Relaxed structures: CdSnAs2

In CdSnAs2, one Sn atom in 7 was replaced by Al, Ga or In. All runs used one cell of 28 atoms, in which the atoms and the lattice relaxed.

CdSnAs2 (R-3m), relaxed in PBEsol (VASP):
{"group": "R-3m", "cell": {"a": 3.989, "c": 19.453}, "sites": [["As", "6c", 0, 0, 0.25], ["Cd", "3b", 0, 0, 0.5], ["Sn", "3a", 0, 0, 0]]}

Al substituting for Sn in CdSnAs2 (R-3m), 1 in 7, relaxed in PBEsol (VASP):
{"group": "R-3", "cell": {"a": 10.453, "c": 19.52}, "sites": [["Al", "3a", 0, 0, 0], ["As", "6c", 0, 0, 0.2492], ["As", "18f", 0.0428, 0.2218, 0.9205], ["As", "18f", 0.0504, 0.2399, 0.4172], ["Cd", "3b", 0, 0, 0.5], ["Cd", "18f", 0.0394, 0.2394, 0.1685], ["Sn", "18f", 0.0513, 0.2401, 0.6669]]}

Ga substituting for Sn in CdSnAs2 (R-3m), 1 in 7, relaxed in PBEsol (VASP):
{"group": "R-3", "cell": {"a": 10.458, "c": 19.532}, "sites": [["As", "6c", 0, 0, 0.2497], ["As", "18f", 0.0432, 0.8188, 0.9197], ["As", "18f", 0.0506, 0.8107, 0.417], ["Cd", "3b", 0, 0, 0.5], ["Cd", "18f", 0.0408, 0.8016, 0.1682], ["Ga", "3a", 0, 0, 0], ["Sn", "18f", 0.0512, 0.8108, 0.6669]]}

In substituting for Sn in CdSnAs2 (R-3m), 1 in 7, relaxed in PBEsol (VASP):
{"group": "R-3", "cell": {"a": 10.527, "c": 19.517}, "sites": [["As", "6c", 0, 0, 0.2491], ["As", "18f", 0.0462, 0.8084, 0.9164], ["As", "18f", 0.0464, 0.81, 0.4164], ["Cd", "3b", 0, 0, 0.5], ["Cd", "18f", 0.047, 0.8081, 0.1668], ["In", "3a", 0, 0, 0], ["Sn", "18f", 0.0477, 0.8092, 0.6673]]}
